Relaxed structures: TlHClBr

In TlHClBr, one Cl atom in 8 was replaced by S, Se or I. All runs used one cell of 32 atoms, in which the atoms and the lattice relaxed.

TlHClBr (Cm), relaxed in HSE06:
{"group": "Cm", "cell": {"a": 8.902, "b": 5.152, "c": 7.353, "beta": 114.04}, "sites": [["Br", "2a", 0.1076, 0.5, 0.8058], ["Cl", "2a", 0.4384, 0, 0.2915], ["H", "2a", 0.0039, 0.5, 0.4909], ["Tl", "2a", 0.0057, 0, 0.9972]]}

TlHClBr (Cm), relaxed in r2SCAN:
{"group": "Cm", "cell": {"a": 8.766, "b": 5.07, "c": 7.179, "beta": 114.17}, "sites": [["Br", "2a", 0.106, 0.5, 0.8003], ["Cl", "2a", 0.4353, 0, 0.2833], ["H", "2a", 0.0041, 0.5, 0.4916], ["Tl", "2a", 0.0101, 0, 0.0103]]}

TlHClBr (Cm), relaxed in r2SCAN+SOC:
{"group": "Cm", "cell": {"a": 8.683, "b": 5.027, "c": 7.254, "beta": 113.77}, "sites": [["Br", "2a", 0.1054, 0.5, 0.7998], ["Cl", "2a", 0.437, 0, 0.2869], ["H", "2a", 0.004, 0.5, 0.4912], ["Tl", "2a", 0.0092, 0, 0.0076]]}

I substituting for Cl in TlHClBr (Cm), 1 in 8, relaxed in HSE06:
32
Lattice="8.949 -5.2032 0.4276 -8.949 -5.2032 -0.4276 -2.1827 0 -13.4786" pbc="T T T"
Tl -2.095 -5.203 -13.472
I -8.191 -5.203 -11.824
Cl -3.713 -7.866 -11.64
Cl -3.713 -2.54 -11.64
Cl 0.822 -5.203 -11.387
H -3.784 -7.801 -10.316
H -3.784 -2.606 -10.316
H 0.653 -5.203 -10.067
H -8.345 -5.203 -9.932
Br -3.924 -7.73 -8.154
Br -8.471 -5.203 -8.245
Br -3.924 -2.677 -8.154
Br 0.435 -5.203 -7.927
Tl -5.393 -5.203 -6.86
Tl 3.463 -5.203 -6.66
Tl -1.116 -7.687 -6.618
Tl -1.116 -2.72 -6.618
Cl -2.635 -5.203 -4.834
Cl 1.905 -7.726 -4.728
Cl 1.905 -2.681 -4.728
Cl 6.267 -5.203 -4.497
H -2.699 -5.203 -3.466
H 1.783 -7.711 -3.389
H 1.783 -2.695 -3.389
H 6.178 -5.203 -3.146
Br -2.803 -5.203 -1.48
Br 1.59 -7.728 -1.314
Br 1.59 -2.679 -1.314
Br 6.072 -5.203 -1.096
Tl -8.824 -5.203 -0.575
Tl -4.445 -7.79 -0.298
Tl -4.445 -2.617 -0.298

I substituting for Cl in TlHClBr (Cm), 1 in 8, relaxed in PBEsol:
32
Lattice="8.7235 -5.0308 0.4666 -8.7235 -5.0308 -0.4666 -2.2126 0 -12.9363" pbc="T T T"
Tl -2.113 -5.031 -12.768
Tl 2.181 -7.507 -12.684
Tl 2.181 -2.555 -12.684
I -8.1 -5.031 -11.445
Cl -3.715 -7.607 -11.29
Cl -3.715 -2.455 -11.29
Cl 0.71 -5.031 -11.022
H -3.771 -7.55 -9.897
H -3.771 -2.512 -9.897
H 0.578 -5.031 -9.618
H -8.173 -5.031 -9.52
Br -3.864 -7.487 -7.936
Br -8.238 -5.031 -7.85
Br -3.864 -2.575 -7.936
Br 0.421 -5.031 -7.701
Tl -5.267 -5.031 -6.475
Tl -1.14 -7.433 -6.275
Tl 3.327 -5.031 -6.263
Tl -1.14 -2.629 -6.275
Cl -2.583 -5.031 -4.679
Cl 1.784 -7.489 -4.6
Cl 1.784 -2.572 -4.6
Cl 6.08 -5.031 -4.461
H 1.696 -7.467 -3.193
H -2.638 -5.031 -3.218
H 1.696 -2.594 -3.193
H 6.006 -5.031 -3.031
Br -2.72 -5.031 -1.404
Br 1.567 -7.473 -1.272
Br 1.567 -2.588 -1.272
Br 5.933 -5.031 -1.16
Tl -8.66 -5.031 -0.538

I substituting for Cl in TlHClBr (Cm), 1 in 8, relaxed in r2SCAN:
32
Lattice="8.8116 -5.102 0.4379 -8.8116 -5.102 -0.4379 -2.1766 0 -13.23" pbc="T T T"
Tl -2.083 -5.102 -13.062
I -8.113 -5.102 -11.592
Cl -3.705 -7.753 -11.501
Cl -3.705 -2.451 -11.501
Cl 0.821 -5.102 -11.239
H -3.759 -7.668 -10.155
H -3.759 -2.536 -10.155
H 0.641 -5.102 -9.891
H -8.228 -5.102 -9.689
Br -3.866 -7.566 -8.078
Br -3.866 -2.639 -8.078
Br -8.327 -5.102 -8.003
Br 0.413 -5.102 -7.86
Tl -5.304 -5.102 -6.632
Tl 3.394 -5.102 -6.511
Tl -1.123 -7.53 -6.42
Tl -1.123 -2.674 -6.42
Cl 1.863 -7.555 -4.681
Cl -2.596 -5.102 -4.733
Cl 1.863 -2.649 -4.681
Cl 6.133 -5.102 -4.52
H 1.743 -7.538 -3.32
H -2.646 -5.102 -3.325
H 1.743 -2.667 -3.32
H 6.062 -5.102 -3.14
Br -2.732 -5.102 -1.427
Br 1.559 -7.552 -1.307
Br 1.559 -2.652 -1.307
Br 5.986 -5.102 -1.168
Tl -8.716 -5.102 -0.552
Tl -4.379 -2.533 -0.247
Tl 4.433 -2.569 0.191
